Relaxed structures: LaCuO3

In LaCuO3, every La atom was replaced by Y, Ce or Lu. Each began in the structure of LaCuO3, and the atoms and the lattice relaxed within its symmetry.

CeCuO3 (R-3c), unstable to distortion according to a learned potential, relaxed in PBEsol (VASP):
{"group": "R-3c", "cell": {"a": 5.527, "c": 12.719}, "sites": [["Ce", "6a", 0, 0, 0.25], ["Cu", "6b", 0, 0, 0], ["O", "18e", 0, 0.3971, 0.25]]}

LuCuO3 (R-3c), unstable to distortion according to a learned potential, relaxed in PBEsol (VASP):
{"group": "R-3c", "cell": {"a": 5.401, "c": 12.249}, "sites": [["Cu", "6b", 0, 0, 0], ["Lu", "6a", 0, 0, 0.25], ["O", "18e", 0, 0.4041, 0.25]]}

LuCuO3 (R-3c), held on the lattice of LaCuO3, relaxed in r2SCAN (VASP):
{"group": "R-3c", "cell": {"a": 5.497, "c": 13.161}, "sites": [["Cu", "6b", 0, 0, 0], ["Lu", "6a", 0, 0, 0.25], ["O", "18e", 0, 0.4025, 0.25]]}

LuCuO3 (R-3c), held on the lattice of LaCuO3, relaxed in PBEsol (VASP):
{"group": "R-3c", "cell": {"a": 5.48, "c": 13.033}, "sites": [["Cu", "6b", 0, 0, 0], ["Lu", "6a", 0, 0, 0.25], ["O", "18e", 0, 0.4014, 0.25]]}
